Relaxed structures: Pb2SbVO6

A uniaxial stress strained Pb2SbVO6 along [010]. Positive strain is tensile. Indices refer to the conventional cell of the ordered crystal (Pmm2). The atoms and the rest of the lattice relaxed, so that the only stress is the imposed one.

Pb2SbVO6 (Pmm2), spin-polarized, unstable to distortion according to a learned potential, relaxed in PBEsol (VASP):
{"group": "Pmm2", "cell": {"a": 4.049, "b": 7.983, "c": 4.093}, "sites": [["O", "1a", 0, 0, 0.4963], ["O", "1b", 0, 0.5, 0.4868], ["O", "1c", 0.5, 0, 0.9659], ["O", "1d", 0.5, 0.5, 0.9927], ["O", "2h", 0.5, 0.2624, 0.5169], ["Pb", "2g", 0, 0.2691, 0.8829], ["Sb", "1c", 0.5, 0, 0.4555], ["V", "1d", 0.5, 0.5, 0.4231]]}

Pb2SbVO6 (Pmm2), -1% uniaxial strain along [010], spin-polarized, relaxed in PBEsol (VASP):
{"group": "Pmm2", "cell": {"a": 4.06, "b": 7.902, "c": 4.115}, "sites": [["O", "1a", 0, 0, 0.4959], ["O", "1b", 0, 0.5, 0.4858], ["O", "1c", 0.5, 0, 0.9657], ["O", "1d", 0.5, 0.5, 0.9942], ["O", "2h", 0.5, 0.2627, 0.5194], ["Pb", "2g", 0, 0.2684, 0.8825], ["Sb", "1c", 0.5, 0, 0.4538], ["V", "1d", 0.5, 0.5, 0.4203]]}

Pb2SbVO6 (Pmm2), -0.5% uniaxial strain along [010], spin-polarized, relaxed in PBEsol (VASP):
{"group": "Pmm2", "cell": {"a": 4.053, "b": 7.942, "c": 4.101}, "sites": [["O", "1a", 0, 0, 0.4958], ["O", "1b", 0, 0.5, 0.4859], ["O", "1c", 0.5, 0, 0.9656], ["O", "1d", 0.5, 0.5, 0.9929], ["O", "2h", 0.5, 0.2624, 0.5178], ["Pb", "2g", 0, 0.2689, 0.8835], ["Sb", "1c", 0.5, 0, 0.4547], ["V", "1d", 0.5, 0.5, 0.4221]]}

Pb2SbVO6 (Pmm2), +0.5% uniaxial strain along [010], spin-polarized, relaxed in PBEsol (VASP):
{"group": "Pmm2", "cell": {"a": 4.044, "b": 8.021, "c": 4.082}, "sites": [["O", "1a", 0, 0, 0.4964], ["O", "1b", 0, 0.5, 0.4869], ["O", "1c", 0.5, 0, 0.9659], ["O", "1d", 0.5, 0.5, 0.9919], ["O", "2h", 0.5, 0.2623, 0.5158], ["Pb", "2g", 0, 0.2695, 0.8832], ["Sb", "1c", 0.5, 0, 0.4562], ["V", "1d", 0.5, 0.5, 0.4244]]}

Pb2SbVO6 (Pmm2), +1% uniaxial strain along [010], spin-polarized, relaxed in PBEsol (VASP):
{"group": "Pmm2", "cell": {"a": 4.039, "b": 8.061, "c": 4.074}, "sites": [["O", "1a", 0, 0, 0.4966], ["O", "1b", 0, 0.5, 0.4876], ["O", "1c", 0.5, 0, 0.9659], ["O", "1d", 0.5, 0.5, 0.9917], ["O", "2h", 0.5, 0.2623, 0.5149], ["Pb", "2g", 0, 0.2697, 0.883], ["Sb", "1c", 0.5, 0, 0.4566], ["V", "1d", 0.5, 0.5, 0.4254]]}

Pb2SbVO6 (Pmm2), +1% uniaxial strain along [010], other dimensions held, spin-polarized, relaxed in PBEsol (VASP):
{"group": "Pmm2", "cell": {"a": 4.05, "b": 8.061, "c": 4.094}, "sites": [["O", "1a", 0, 0, 0.4976], ["O", "1b", 0, 0.5, 0.4899], ["O", "1c", 0.5, 0, 0.9661], ["O", "1d", 0.5, 0.5, 0.9949], ["O", "2h", 0.5, 0.2627, 0.5164], ["Pb", "2g", 0, 0.269, 0.8796], ["Sb", "1c", 0.5, 0, 0.4558], ["V", "1d", 0.5, 0.5, 0.4233]]}
